Crystal record: Pb3Cd3SeTe5 (Cm)

The starting structure is that of PbTe (Fm-3m), with 1/2 of the Pb replaced by Cd and 1/6 of the Te replaced by Se in one ordered arrangement.

We optimised the atoms and lattice with plane-wave PBEsol in VASP, keeping the symmetry. We then ran the hybrid HSE06 (VASP) on the result. For comparison we relaxed it with the machine-learned potential MACE-MPA-0.

Computing times, on virtual CPUs of a shared Intel Xeon server
Method | k-points | One run
PBEsol (VASP) | 6×3×6 | not given
r2SCAN (GPAW) | 6×3×6 | 31 min on 8 CPUs
HSE06 (VASP) | 4×2×4 | not given
MACE-MPA-0 | n/a | under 1 s on 1 CPU
One run is the wall time to compute the 12-atom cell from scratch, at fixed geometry with those k-points, plus any analysis of its bands, orbitals and charges, which differs between methods.

A machine-learned potential finds that this structure, once disturbed, distorts and gains at least 6 meV per atom. Spin-orbit coupling is left out of the properties listed below, though the crystal holds Pb and Te. A review of the runs doubts the band gap from HSE06 (VASP), as the k-points may have missed a band edge, or a crossing of bands.

Monoclinic, Cm (No. 8), with a = 18.689 Å, b = 4.447 Å, c = 8.911 Å, β = 103.8°
Se 2a (0.3277, 0, 0.174)
Cd 2a (0.8302, 0, 0.353), 2a (0.8367, 0, 0.870), 2a (0.1724, 0, 0.095)
Te 2a (0.9973, 0, 0.014), 2a (0.9885, 0, 0.510), 2a (0.3346, 0, 0.662), 2a (0.6713, 0, 0.334), 2a (0.6808, 0, 0.874)
Pb 2a (0.1655, 0, 0.592), 2a (0.5039, 0, 0.764), 2a (0.4911, 0, 0.256)

At 0 K, MACE-MPA-0 finds no imaginary vibration in a supercell of 24 atoms.

Band gap (eV): PBEsol gives 0.00, HSE06 gives 0.33
Formation energy (eV/atom): PBEsol gives −0.319, MACE-MPA-0 gives −0.381
Volume per atom (Å³): PBEsol gives 29.97, MACE-MPA-0 gives 33.72
Bulk modulus (GPa): MACE-MPA-0 gives 16

It has no band gap in PBEsol.